Relaxed structures: Pt2CuAl

In Pt2CuAl, a fraction x of the Pt atoms was replaced by Pd. Every composition used one cell of 8 atoms with 4 of these sites, and the atoms and the lattice relaxed.

Pt2CuAl (Pmmm), relaxed in optB88-vdW (VASP):
{"group": "Pmmm", "cell": {"a": 2.872, "b": 3.453, "c": 5.709}, "sites": [["Al", "1h", 0.5, 0.5, 0.5], ["Cu", "1f", 0.5, 0.5, 0], ["Pt", "2q", 0, 0, 0.2526]]}

Pt2CuAl (Pmmm), relaxed in r2SCAN+SOC (our DFT code):
{"group": "Pmmm", "cell": {"a": 2.832, "b": 3.445, "c": 5.626}, "sites": [["Al", "1h", 0.5, 0.5, 0.5], ["Cu", "1f", 0.5, 0.5, 0], ["Pt", "2q", 0, 0, 0.2509]]}

Pt2CuAl (Pmmm), relaxed in mBEEF (VASP):
{"group": "Pmmm", "cell": {"a": 2.803, "b": 3.437, "c": 5.543}, "sites": [["Al", "1h", 0.5, 0.5, 0.5], ["Cu", "1f", 0.5, 0.5, 0], ["Pt", "2q", 0, 0, 0.2507]]}

Pt2CuAl (Pmmm), relaxed in HSEsol (our DFT code):
{"group": "Pmmm", "cell": {"a": 2.829, "b": 3.379, "c": 5.625}, "sites": [["Al", "1h", 0.5, 0.5, 0.5], ["Cu", "1f", 0.5, 0.5, 0], ["Pt", "2q", 0, 0, 0.2523]]}

PdPt3Cu2Al2 (Fmm2), relaxed in PBEsol (our DFT code):
{"group": "Fmm2", "cell": {"a": 5.671, "b": 6.807, "c": 11.237}, "sites": [["Al", "8b", 0.25, 0.25, 0.2498], ["Cu", "8b", 0.25, 0.25, 0.4995], ["Pd", "4a", 0, 0, 0.8752], ["Pt", "4a", 0, 0, 0.1258], ["Pt", "4a", 0, 0, 0.3748], ["Pt", "4a", 0, 0, 0.6257]]}

PdPt3Cu2Al2 (Fmm2), relaxed in HSE06 (our DFT code):
{"group": "Fmm2", "cell": {"a": 5.72, "b": 6.754, "c": 11.384}, "sites": [["Al", "8b", 0.25, 0.25, 0.2494], ["Cu", "8b", 0.25, 0.25, 0.4996], ["Pd", "4a", 0, 0, 0.8738], ["Pt", "4a", 0, 0, 0.1279], ["Pt", "4a", 0, 0, 0.373], ["Pt", "4a", 0, 0, 0.6274]]}

PdPtCuAl (Fmmm), relaxed in PBEsol (our DFT code):
{"group": "Fmmm", "cell": {"a": 5.701, "b": 6.726, "c": 11.264}, "sites": [["Al", "8f", 0.25, 0.25, 0.25], ["Cu", "8e", 0.25, 0.25, 0], ["Pd", "8i", 0, 0, 0.1255], ["Pt", "8i", 0, 0, 0.3744]]}

PdPtCuAl (Fmmm), relaxed in optB88-vdW (VASP):
{"group": "Fmmm", "cell": {"a": 5.801, "b": 6.744, "c": 11.483}, "sites": [["Al", "8f", 0.25, 0.25, 0.25], ["Cu", "8e", 0.25, 0.25, 0], ["Pd", "8i", 0, 0, 0.126], ["Pt", "8i", 0, 0, 0.3725]]}

PdPtCuAl (Fmmm), relaxed in r2SCAN+SOC (our DFT code):
{"group": "Fmmm", "cell": {"a": 5.751, "b": 6.677, "c": 11.363}, "sites": [["Al", "8f", 0.25, 0.25, 0.25], ["Cu", "8e", 0.25, 0.25, 0], ["Pd", "8i", 0, 0, 0.1261], ["Pt", "8i", 0, 0, 0.3742]]}

PdPtCuAl (Fmmm), relaxed in mBEEF (VASP):
{"group": "Fmmm", "cell": {"a": 5.691, "b": 6.699, "c": 11.208}, "sites": [["Al", "8f", 0.25, 0.25, 0.25], ["Cu", "8e", 0.25, 0.25, 0], ["Pd", "8i", 0, 0, 0.1274], ["Pt", "8i", 0, 0, 0.3751]]}

PdPtCuAl (Fmmm), relaxed in HSEsol (our DFT code):
{"group": "Fmmm", "cell": {"a": 5.717, "b": 6.62, "c": 11.298}, "sites": [["Al", "8f", 0.25, 0.25, 0.25], ["Cu", "8e", 0.25, 0.25, 0], ["Pd", "8i", 0, 0, 0.1267], ["Pt", "8i", 0, 0, 0.3734]]}

PdPtCuAl (Fmmm), relaxed in HSE06 (our DFT code):
{"group": "Fmmm", "cell": {"a": 5.769, "b": 6.657, "c": 11.427}, "sites": [["Al", "8f", 0.25, 0.25, 0.25], ["Cu", "8e", 0.25, 0.25, 0], ["Pd", "8i", 0, 0, 0.1274], ["Pt", "8i", 0, 0, 0.3726]]}

PdPtCuAl (Fmmm), relaxed in LDA (SIESTA):
{"group": "Fmmm", "cell": {"a": 5.649, "b": 6.67, "c": 11.165}, "sites": [["Al", "8f", 0.25, 0.25, 0.25], ["Cu", "8e", 0.25, 0.25, 0], ["Pd", "8i", 0, 0, 0.125], ["Pt", "8i", 0, 0, 0.3746]]}

Pd3PtCu2Al2 (Fmm2), relaxed in PBEsol (our DFT code):
{"group": "Fmm2", "cell": {"a": 5.707, "b": 6.7, "c": 11.26}, "sites": [["Al", "8b", 0.25, 0.25, 0.2496], ["Cu", "8b", 0.25, 0.25, 0.4997], ["Pd", "4a", 0, 0, 0.3745], ["Pd", "4a", 0, 0, 0.626], ["Pd", "4a", 0, 0, 0.8748], ["Pt", "4a", 0, 0, 0.1262]]}

Pd3PtCu2Al2 (Fmm2), relaxed in HSE06 (our DFT code):
{"group": "Fmm2", "cell": {"a": 5.792, "b": 6.603, "c": 11.469}, "sites": [["Al", "8b", 0.25, 0.25, 0.2492], ["Cu", "8b", 0.25, 0.25, 0.4998], ["Pd", "4a", 0, 0, 0.3722], ["Pd", "4a", 0, 0, 0.628], ["Pd", "4a", 0, 0, 0.8731], ["Pt", "4a", 0, 0, 0.1285]]}

Pd2CuAl (Pmmm), relaxed in r2SCAN (our DFT code):
{"group": "Pmmm", "cell": {"a": 3.019, "b": 3.134, "c": 5.743}, "sites": [["Al", "1h", 0.5, 0.5, 0.5], ["Cu", "1f", 0.5, 0.5, 0], ["Pd", "2q", 0, 0, 0.2531]]}

Pd2CuAl (Pmmm), relaxed in PBEsol (our DFT code) (doubtful: it relaxed to a cell whose proportions differ from the given one's by over 8%):
{"group": "Pmmm", "cell": {"a": 2.89, "b": 3.289, "c": 5.642}, "sites": [["Al", "1h", 0.5, 0.5, 0.5], ["Cu", "1f", 0.5, 0.5, 0], ["Pd", "2q", 0, 0, 0.2518]]}

Pd2CuAl (Pmmm), relaxed in mBEEF (VASP):
{"group": "Pmmm", "cell": {"a": 2.938, "b": 3.209, "c": 5.681}, "sites": [["Al", "1h", 0.5, 0.5, 0.5], ["Cu", "1f", 0.5, 0.5, 0], ["Pd", "2q", 0, 0, 0.254]]}

Pd2CuAl (Pmmm), relaxed in HSEsol (our DFT code):
{"group": "Pmmm", "cell": {"a": 2.899, "b": 3.238, "c": 5.671}, "sites": [["Al", "1h", 0.5, 0.5, 0.5], ["Cu", "1f", 0.5, 0.5, 0], ["Pd", "2q", 0, 0, 0.2543]]}

Pd2CuAl (Pmmm), relaxed in HSE06 (our DFT code):
{"group": "Pmmm", "cell": {"a": 2.99, "b": 3.177, "c": 5.774}, "sites": [["Al", "1h", 0.5, 0.5, 0.5], ["Cu", "1f", 0.5, 0.5, 0], ["Pd", "2q", 0, 0, 0.2564]]}
